Relaxed structures: Ni5Cu3Al4

Hydrostatic pressure was applied to Ni5Cu3Al4. The atoms and the lattice relaxed at each pressure.

Ni5Cu3Al4 (P3m1), at 5 GPa, relaxed in PBEsol (VASP):
{"group": "P3m1", "cell": {"a": 3.981, "c": 9.831}, "sites": [["Al", "1a", 0, 0, 0.0943], ["Al", "1a", 0, 0, 0.5905], ["Al", "1c", "2/3", "1/3", 0.4072], ["Al", "1c", "2/3", "1/3", 0.9114], ["Cu", "1a", 0, 0, 0.3382], ["Cu", "1a", 0, 0, 0.8376], ["Cu", "1b", "1/3", "2/3", 0.7508], ["Ni", "1b", "1/3", "2/3", 0.0026], ["Ni", "1b", "1/3", "2/3", 0.2508], ["Ni", "1b", "1/3", "2/3", 0.5011], ["Ni", "1c", "2/3", "1/3", 0.1578], ["Ni", "1c", "2/3", "1/3", 0.6577]]}

Ni5Cu3Al4 (P3m1), at 10 GPa, relaxed in PBEsol (VASP):
{"group": "P3m1", "cell": {"a": 3.949, "c": 9.748}, "sites": [["Al", "1a", 0, 0, 0.094], ["Al", "1a", 0, 0, 0.5903], ["Al", "1c", "2/3", "1/3", 0.4074], ["Al", "1c", "2/3", "1/3", 0.9114], ["Cu", "1a", 0, 0, 0.3382], ["Cu", "1a", 0, 0, 0.8376], ["Cu", "1b", "1/3", "2/3", 0.7508], ["Ni", "1b", "1/3", "2/3", 0.0024], ["Ni", "1b", "1/3", "2/3", 0.2508], ["Ni", "1b", "1/3", "2/3", 0.5012], ["Ni", "1c", "2/3", "1/3", 0.1579], ["Ni", "1c", "2/3", "1/3", 0.658]]}

Ni5Cu3Al4 (P3m1), at 15 GPa, relaxed in PBEsol (VASP):
{"group": "P3m1", "cell": {"a": 3.921, "c": 9.674}, "sites": [["Al", "1a", 0, 0, 0.0938], ["Al", "1a", 0, 0, 0.5902], ["Al", "1c", "2/3", "1/3", 0.4075], ["Al", "1c", "2/3", "1/3", 0.9113], ["Cu", "1a", 0, 0, 0.3381], ["Cu", "1a", 0, 0, 0.8376], ["Cu", "1b", "1/3", "2/3", 0.7508], ["Ni", "1b", "1/3", "2/3", 0.0023], ["Ni", "1b", "1/3", "2/3", 0.2509], ["Ni", "1b", "1/3", "2/3", 0.5012], ["Ni", "1c", "2/3", "1/3", 0.1581], ["Ni", "1c", "2/3", "1/3", 0.6582]]}

Ni5Cu3Al4 (P3m1), at 20 GPa, relaxed in PBEsol (VASP):
{"group": "P3m1", "cell": {"a": 3.895, "c": 9.608}, "sites": [["Al", "1a", 0, 0, 0.0936], ["Al", "1a", 0, 0, 0.5902], ["Al", "1c", "2/3", "1/3", 0.4076], ["Al", "1c", "2/3", "1/3", 0.9113], ["Cu", "1a", 0, 0, 0.3382], ["Cu", "1a", 0, 0, 0.8376], ["Cu", "1b", "1/3", "2/3", 0.7509], ["Ni", "1b", "1/3", "2/3", 0.0022], ["Ni", "1b", "1/3", "2/3", 0.2509], ["Ni", "1b", "1/3", "2/3", 0.5012], ["Ni", "1c", "2/3", "1/3", 0.1582], ["Ni", "1c", "2/3", "1/3", 0.6583]]}
